Relaxed structures: BaPd2Sb2

Biaxial strain was applied to BaPd2Sb2 in the (001) plane. Positive strain is tensile. Indices refer to the conventional cell of the ordered crystal (P4/mmm). The atoms and the rest of the lattice relaxed, so that the only stress is the imposed one.

BaPd2Sb2 (P4/mmm), -2% biaxial strain in the (001) plane, relaxed in PBEsol (VASP):
{"group": "P4/mmm", "cell": {"a": 4.408, "c": 6.229}, "sites": [["Ba", "1a", 0, 0, 0], ["Pd", "2e", 0, 0.5, 0.5], ["Sb", "2h", 0.5, 0.5, 0.2561]]}

BaPd2Sb2 (P4/mmm), -2% biaxial strain in the (001) plane, relaxed in r2SCAN (VASP):
{"group": "P4/mmm", "cell": {"a": 4.464, "c": 6.385}, "sites": [["Ba", "1a", 0, 0, 0], ["Pd", "2e", 0, 0.5, 0.5], ["Sb", "2h", 0.5, 0.5, 0.2641]]}

BaPd2Sb2 (P4/mmm), -1% biaxial strain in the (001) plane, relaxed in PBEsol (VASP):
{"group": "P4/mmm", "cell": {"a": 4.453, "c": 6.156}, "sites": [["Ba", "1a", 0, 0, 0], ["Pd", "2e", 0, 0.5, 0.5], ["Sb", "2h", 0.5, 0.5, 0.2554]]}

BaPd2Sb2 (P4/mmm), -1% biaxial strain in the (001) plane, relaxed in r2SCAN (VASP):
{"group": "P4/mmm", "cell": {"a": 4.51, "c": 6.311}, "sites": [["Ba", "1a", 0, 0, 0], ["Pd", "2e", 0, 0.5, 0.5], ["Sb", "2h", 0.5, 0.5, 0.2633]]}

BaPd2Sb2 (P4/mmm), +1% biaxial strain in the (001) plane, relaxed in PBEsol (VASP):
{"group": "P4/mmm", "cell": {"a": 4.543, "c": 6.046}, "sites": [["Ba", "1a", 0, 0, 0], ["Pd", "2e", 0, 0.5, 0.5], ["Sb", "2h", 0.5, 0.5, 0.2549]]}

BaPd2Sb2 (P4/mmm), +1% biaxial strain in the (001) plane, relaxed in r2SCAN (VASP):
{"group": "P4/mmm", "cell": {"a": 4.601, "c": 6.175}, "sites": [["Ba", "1a", 0, 0, 0], ["Pd", "2e", 0, 0.5, 0.5], ["Sb", "2h", 0.5, 0.5, 0.2613]]}

BaPd2Sb2 (P4/mmm), +2% biaxial strain in the (001) plane, relaxed in PBEsol (VASP):
{"group": "P4/mmm", "cell": {"a": 4.588, "c": 6.002}, "sites": [["Ba", "1a", 0, 0, 0], ["Pd", "2e", 0, 0.5, 0.5], ["Sb", "2h", 0.5, 0.5, 0.2548]]}

BaPd2Sb2 (P4/mmm), +2% biaxial strain in the (001) plane, relaxed in r2SCAN (VASP):
{"group": "P4/mmm", "cell": {"a": 4.646, "c": 6.122}, "sites": [["Ba", "1a", 0, 0, 0], ["Pd", "2e", 0, 0.5, 0.5], ["Sb", "2h", 0.5, 0.5, 0.2606]]}

BaPd2Sb2 (P4/mmm), +2% biaxial strain in the (001) plane, other dimensions held, relaxed in PBEsol (VASP):
{"group": "P4/mmm", "cell": {"a": 4.588, "c": 6.096}, "sites": [["Ba", "1a", 0, 0, 0], ["Pd", "2e", 0, 0.5, 0.5], ["Sb", "2h", 0.5, 0.5, 0.2578]]}

BaPd2Sb2 (P4/mmm), +2% biaxial strain in the (001) plane, other dimensions held, relaxed in r2SCAN (VASP):
{"group": "P4/mmm", "cell": {"a": 4.646, "c": 6.239}, "sites": [["Ba", "1a", 0, 0, 0], ["Pd", "2e", 0, 0.5, 0.5], ["Sb", "2h", 0.5, 0.5, 0.2654]]}
